Relaxed structures: ZrNb3C3

One point defect at a time was put into ZrNb3C3: Zr vacancy; Nb vacancy (site 2 of 3); Nb vacancy (site 3 of 3). The perfect cell has 28 atoms. Its lattice was held, and the atoms relaxed.

ZrNb3C3 (R3m), relaxed in r2SCAN+SOC:
{"group": "R3m", "cell": {"a": 3.179, "c": 31.216}, "sites": [["C", "3a", 0, 0, 0.0837], ["C", "3a", 0, 0, 0.4995], ["C", "3a", 0, 0, 0.9971], ["Nb", "3a", 0, 0, 0.3754], ["Nb", "3a", 0, 0, 0.6277], ["Nb", "3a", 0, 0, 0.7923], ["Zr", "3a", 0, 0, 0.2093]]}

A neutral Zr vacancy in ZrNb3C3 (R3m), 28-atom cell, relaxed in r2SCAN:
{"group": "R3m", "cell": {"a": 6.358, "c": 31.221}, "sites": [["C", "3a", 0, 0, 0.0044], ["C", "3a", 0, 0, 0.5006], ["C", "3a", 0, 0, 0.9161], ["C", "9b", 0, 0.5, 0.0024], ["C", "9b", 0.0004, 0.5002, 0.9159], ["C", "9b", 0.1691, 0.3382, 0.8333], ["Nb", "3a", 0, 0, 0.2117], ["Nb", "3a", 0, 0, 0.3721], ["Nb", "3a", 0, 0, 0.6238], ["Nb", "9b", 0.0022, 0.5011, 0.3719], ["Nb", "9b", 0.0025, 0.5013, 0.6245], ["Nb", "9b", 0.1693, 0.3385, 0.54], ["Zr", "9b", 0.0003, 0.5002, 0.7922]]}

A neutral Zr vacancy in ZrNb3C3 (R3m), 28-atom cell, relaxed in PBEsol:
{"group": "R3m", "cell": {"a": 6.299, "c": 31.028}, "sites": [["C", "3a", 0, 0, 0.0038], ["C", "3a", 0, 0, 0.5005], ["C", "3a", 0, 0, 0.9162], ["C", "9b", 0.0002, 0.5001, 0.9161], ["C", "9b", 0.1668, 0.3336, 0.3356], ["C", "9b", 0.1685, 0.337, 0.8331], ["Nb", "3a", 0, 0, 0.2112], ["Nb", "3a", 0, 0, 0.3722], ["Nb", "3a", 0, 0, 0.624], ["Nb", "9b", 0.0018, 0.5009, 0.3722], ["Nb", "9b", 0.002, 0.501, 0.6247], ["Nb", "9b", 0.1687, 0.3373, 0.5402], ["Zr", "9b", 0.0004, 0.5002, 0.792]]}

A neutral Zr vacancy in ZrNb3C3 (R3m), 28-atom cell, relaxed in r2SCAN+SOC:
{"group": "R3m", "cell": {"a": 6.358, "c": 31.216}, "sites": [["C", "3a", 0, 0, 0.0044], ["C", "3a", 0, 0, 0.5006], ["C", "3a", 0, 0, 0.9161], ["C", "9b", 0, 0.5, 0.0024], ["C", "9b", 0.0004, 0.5002, 0.9159], ["C", "9b", 0.1691, 0.3382, 0.8333], ["Nb", "3a", 0, 0, 0.2117], ["Nb", "3a", 0, 0, 0.3721], ["Nb", "3a", 0, 0, 0.6238], ["Nb", "9b", 0.0022, 0.5011, 0.3719], ["Nb", "9b", 0.0026, 0.5013, 0.6245], ["Nb", "9b", 0.1693, 0.3385, 0.54], ["Zr", "9b", 0.0003, 0.5002, 0.7922]]}

A neutral Nb vacancy (site 2 of 3) in ZrNb3C3 (R3m), 28-atom cell, relaxed in r2SCAN:
{"group": "R3m", "cell": {"a": 6.358, "c": 31.221}, "sites": [["C", "3a", 0, 0, 0.417], ["C", "3a", 0, 0, 0.5042], ["C", "3a", 0, 0, 0.9986], ["C", "9b", 0.0008, 0.5004, 0.0007], ["C", "9b", 0.001, 0.5005, 0.503], ["C", "9b", 0.0014, 0.5007, 0.4167], ["Nb", "3a", 0, 0, 0.1209], ["Nb", "3a", 0, 0, 0.7108], ["Nb", "9b", 0.0131, 0.5066, 0.8694], ["Nb", "9b", 0.167, 0.334, 0.0408], ["Nb", "9b", 0.1692, 0.3384, 0.4593], ["Zr", "3a", 0, 0, 0.2903], ["Zr", "9b", 0.0086, 0.5043, 0.2919]]}

A neutral Nb vacancy (site 2 of 3) in ZrNb3C3 (R3m), 28-atom cell, relaxed in PBEsol:
{"group": "R3m", "cell": {"a": 6.299, "c": 31.028}, "sites": [["C", "3a", 0, 0, 0.4171], ["C", "3a", 0, 0, 0.5037], ["C", "3a", 0, 0, 0.9988], ["C", "9b", 0.0004, 0.5002, 0.0005], ["C", "9b", 0.0012, 0.5006, 0.4169], ["C", "9b", 0.0034, 0.5017, 0.5031], ["Nb", "3a", 0, 0, 0.1214], ["Nb", "3a", 0, 0, 0.7101], ["Nb", "9b", 0.0119, 0.5059, 0.8696], ["Nb", "9b", 0.1667, 0.3334, 0.041], ["Nb", "9b", 0.1687, 0.3374, 0.4593], ["Zr", "3a", 0, 0, 0.2908], ["Zr", "9b", 0.0072, 0.5036, 0.2916]]}

A neutral Nb vacancy (site 2 of 3) in ZrNb3C3 (R3m), 28-atom cell, relaxed in r2SCAN+SOC:
{"group": "R3m", "cell": {"a": 6.358, "c": 31.216}, "sites": [["C", "3a", 0, 0, 0.417], ["C", "3a", 0, 0, 0.5042], ["C", "3a", 0, 0, 0.9986], ["C", "9b", 0.0009, 0.5004, 0.0007], ["C", "9b", 0.001, 0.5005, 0.503], ["C", "9b", 0.0014, 0.5007, 0.4167], ["Nb", "3a", 0, 0, 0.121], ["Nb", "3a", 0, 0, 0.7108], ["Nb", "9b", 0.0131, 0.5065, 0.8694], ["Nb", "9b", 0.167, 0.3341, 0.0408], ["Nb", "9b", 0.1692, 0.3385, 0.4593], ["Zr", "3a", 0, 0, 0.2902], ["Zr", "9b", 0.0086, 0.5043, 0.2919]]}

A neutral Nb vacancy (site 3 of 3) in ZrNb3C3 (R3m), 28-atom cell, relaxed in r2SCAN:
{"group": "R3m", "cell": {"a": 6.358, "c": 31.221}, "sites": [["C", "3a", 0, 0, 0.0017], ["C", "3a", 0, 0, 0.4167], ["C", "3a", 0, 0, 0.5017], ["C", "9b", 0.0006, 0.5003, 0.5026], ["C", "9b", 0.0158, 0.5079, 0.998], ["C", "9b", 0.1683, 0.3365, 0.7494], ["Nb", "3a", 0, 0, 0.1263], ["Nb", "3a", 0, 0, 0.8721], ["Nb", "9b", 0.0015, 0.5008, 0.7097], ["Nb", "9b", 0.1685, 0.3371, 0.2045], ["Nb", "9b", 0.1692, 0.3385, 0.4558], ["Zr", "3a", 0, 0, 0.2895], ["Zr", "9b", 0.0061, 0.5031, 0.2949]]}

A neutral Nb vacancy (site 3 of 3) in ZrNb3C3 (R3m), 28-atom cell, relaxed in PBEsol:
{"group": "R3m", "cell": {"a": 6.299, "c": 31.028}, "sites": [["C", "3a", 0, 0, 0.0015], ["C", "3a", 0, 0, 0.4168], ["C", "3a", 0, 0, 0.5014], ["C", "9b", 0.0007, 0.5003, 0.5021], ["C", "9b", 0.0143, 0.5072, 0.9985], ["C", "9b", 0.1672, 0.3344, 0.7493], ["Nb", "3a", 0, 0, 0.1262], ["Nb", "3a", 0, 0, 0.8721], ["Nb", "9b", 0.0013, 0.5006, 0.7095], ["Nb", "9b", 0.1682, 0.3363, 0.2048], ["Nb", "9b", 0.1688, 0.3375, 0.4561], ["Zr", "3a", 0, 0, 0.2893], ["Zr", "9b", 0.006, 0.503, 0.2947]]}

A neutral Nb vacancy (site 3 of 3) in ZrNb3C3 (R3m), 28-atom cell, relaxed in r2SCAN+SOC:
{"group": "R3m", "cell": {"a": 6.358, "c": 31.216}, "sites": [["C", "3a", 0, 0, 0.0017], ["C", "3a", 0, 0, 0.4167], ["C", "3a", 0, 0, 0.5017], ["C", "9b", 0.0006, 0.5003, 0.5026], ["C", "9b", 0.0158, 0.5079, 0.998], ["C", "9b", 0.1682, 0.3365, 0.7494], ["Nb", "3a", 0, 0, 0.1263], ["Nb", "3a", 0, 0, 0.8721], ["Nb", "9b", 0.0016, 0.5008, 0.7097], ["Nb", "9b", 0.1685, 0.3371, 0.2045], ["Nb", "9b", 0.1692, 0.3385, 0.4558], ["Zr", "3a", 0, 0, 0.2895], ["Zr", "9b", 0.0061, 0.503, 0.2949]]}
